Crystal record: Cu2CrScO4 (C2/m)

This crystal was built from Cu2CrGaO4 (P-3m1) by replacing Ga by Sc.

We optimised the atoms and lattice with plane-wave PBEsol in our DFT code, keeping the symmetry. We then ran the hybrid HSE06 (VASP) on the result. For comparison we relaxed it with the machine-learned potential PET-OMat-S and r2SCAN (our DFT code).

Computing times, on virtual CPUs of a shared AMD EPYC server
Method | k-points | One run
PBEsol (our DFT code) | 8×5×2 | 71 s on 1 CPU
r2SCAN (our DFT code) | 8×5×2 | 68 s on 1 CPU
mBEEF (VASP) | 8×5×2 | not given
HSE06 (VASP) | 5×3×1 | not given
HSEsol (VASP) | 5×3×1 | not given
PET-OMat-S | n/a | under 1 s on 1 CPU
PBEsol+DMFT (w2dynamics) | 12×12×4 | not given
One run is the wall time to compute the 16-atom cell from scratch, at fixed geometry with those k-points, plus any analysis of its bands, orbitals and charges, which differs between methods. DMFT's k-points and times are for primitive cells, which can have fewer atoms, and one run covers its bands and all the iterations of its loop.

The relaxed crystal lies within 0.1 Å of the higher symmetry P-3m1. In a test of crystals so near a higher symmetry, about one in twenty had stopped over 1 meV per atom short of its minimum. Bulk Cu2CrScO4 was computed with one antiparallel order, which can lower its symmetry. At its relaxed geometry under PBEsol, the parallel order ends within 15 meV per magnetic atom, so the true order is left open.

data_Cu2CrScO4
_symmetry_space_group_name_H-M 'C2/m'
_symmetry_Int_Tables_number 12
_cell_length_a 5.327
_cell_length_b 3.091
_cell_length_c 11.279
_cell_angle_alpha 90
_cell_angle_beta 90.1
_cell_angle_gamma 90
loop_
_atom_site_label
_atom_site_fract_x
_atom_site_fract_y
_atom_site_fract_z
O1 0.3342 0 0.0943
O2 0.3344 0 0.4167
Cr1 0 0 0.5
Cu1 0.3346 0 0.2556
Sc1 0 0 0

Sc has 6 O at 2.07 Å; Cr has 6 O at 2.01 to 2.02 Å.

Property | PBEsol | HSE06 | PET-OMat-S | r2SCAN
Band gap (eV) | 1.52 | 3.41 | n/a | 2.12
Formation energy (eV/atom) | −1.890 | n/a | n/a | −2.151
Volume per atom (Å³) | 11.61 | n/a | 12.28 | 11.81
Bulk modulus (GPa) | 159 | n/a | 144 | 161
Shear modulus (GPa) | 50 | n/a | 41 | 55
Debye temperature from elasticity (K) | 462 | n/a | 424 | 482

In PBEsol the gap is indirect; the conduction edge is mainly Cr d. Dynamical mean-field theory (PBEsol+DMFT in w2dynamics; U = 5.7 eV and J = 0.7 eV on Cr d; a static U of 8 eV on O p) describes the paramagnet at 600 K. Such results depend on U and J, and a gap is typically 0.6 eV off. The paramagnet is an insulator, whose states are 6% Cr d just below the gap and 40% just above. It has a gap of about 1.8 eV and unscreened d moments of up to 2.9 μB.

At 0 K, PBEsol finds no imaginary vibration at the zone centre.